Trigonal AgAlC2O6 from first principles

This crystal was derived from CuAlC2O6 (R-3; itself made from ZnCO3 by substitution) by replacing Cu by Ag.

How was it computed?
The geometry is from LDA (VASP, 520 eV cutoff) under symmetry constraints. Single-point runs followed with r2SCAN (VASP). Values from the machine-learned potential MACE-MPA-0 follow a separate relaxation.

Computing times, on virtual CPUs of a shared server
Method | k-points | One run
LDA (VASP) | 7×7×7 | 3.2 min on 1 CPU
r2SCAN (VASP) | 7×7×7 | 13 min on 2 CPUs
MACE-MPA-0 | n/a | under 1 s on 1 CPU
One run is the wall time to compute the 10-atom cell from scratch, at fixed geometry with those k-points, plus any analysis of its bands, orbitals and charges, which differs between methods.

The formation energy's elemental references include diamond-cubic C.

Where are the atoms?
The crystal is trigonal (R-3). Its primitive cell in fractional coordinates:
a, b, c = 5.842, 5.842, 5.842 Å; α, β, γ = 46.79°, 46.79°, 46.79°
C 0.2342 0.2342 0.2342
C 0.7658 0.7658 0.7658
O 0.9368 0.4832 0.2869
O 0.4832 0.2869 0.9368
O 0.7131 0.0632 0.5168
O 0.0632 0.5168 0.7131
O 0.5168 0.7131 0.0632
O 0.2869 0.9368 0.4832
Al 0.5 0.5 0.5
Ag 0 0 0

Al has 6 O at 1.88 Å; Ag has 6 O at 2.41 Å; C has 3 O at 1.28 Å.

What does the calculation predict?
Band gap (eV): LDA gives 3.06, r2SCAN gives 3.66
Formation energy (eV/atom): LDA gives −1.898, MACE-MPA-0 gives −1.738
Volume per atom (Å³): LDA gives 9.68, MACE-MPA-0 gives 10.77
Bulk modulus (GPa): MACE-MPA-0 gives 85

In LDA the gap is nearly direct; the valence edge is mainly Ag d and O p; the conduction edge is mainly Ag s and C p.

What is known of its stability?
At 0 K, MACE-MPA-0 finds no imaginary vibration in a supercell of 80 atoms.